Relaxed structures: LaMn2Li3

A uniaxial stress strained LaMn2Li3 along [1-100]. Positive strain is tensile. Indices refer to the conventional cell of the ordered crystal (P6/mmm). The atoms and the rest of the lattice relaxed, so that the only stress is the imposed one.

LaMn2Li3 (P6/mmm), -2.4% uniaxial strain along [1-100], spin-polarized, relaxed in PBEsol (GPAW):
{"group": "Cmmm", "cell": {"a": 5.221, "b": 8.741, "c": 4.887}, "sites": [["La", "2a", 0, 0, 0], ["Li", "2c", 0, 0.5, 0.5], ["Li", "4f", 0.25, 0.25, 0.5], ["Mn", "4i", 0, 0.3373, 0]]}

LaMn2Li3 (P6/mmm), -1.2% uniaxial strain along [1-100], spin-polarized, relaxed in PBEsol (GPAW):
{"group": "Cmmm", "cell": {"a": 5.195, "b": 8.848, "c": 4.879}, "sites": [["La", "2a", 0, 0, 0], ["Li", "2c", 0, 0.5, 0.5], ["Li", "4f", 0.25, 0.25, 0.5], ["Mn", "4i", 0, 0.3354, 0]]}

LaMn2Li3 (P6/mmm), +1.2% uniaxial strain along [1-100], spin-polarized, relaxed in PBEsol (GPAW):
{"group": "Cmmm", "cell": {"a": 5.145, "b": 9.063, "c": 4.859}, "sites": [["La", "2a", 0, 0, 0], ["Li", "2c", 0, 0.5, 0.5], ["Li", "4f", 0.25, 0.25, 0.5], ["Mn", "4i", 0, 0.3309, 0]]}

LaMn2Li3 (P6/mmm), +2.4% uniaxial strain along [1-100], spin-polarized, relaxed in PBEsol (GPAW):
{"group": "Cmmm", "cell": {"a": 5.114, "b": 9.171, "c": 4.849}, "sites": [["La", "2a", 0, 0, 0], ["Li", "2c", 0, 0.5, 0.5], ["Li", "4f", 0.25, 0.25, 0.5], ["Mn", "4i", 0, 0.3275, 0]]}

LaMn2Li3 (P6/mmm), +2.4% uniaxial strain along [1-100], other dimensions held, spin-polarized, relaxed in PBEsol (GPAW):
{"group": "Cmmm", "cell": {"a": 5.171, "b": 9.171, "c": 4.869}, "sites": [["La", "2a", 0, 0, 0], ["Li", "2c", 0, 0.5, 0.5], ["Li", "4f", 0.25, 0.25, 0.5], ["Mn", "4i", 0, 0.3295, 0]]}
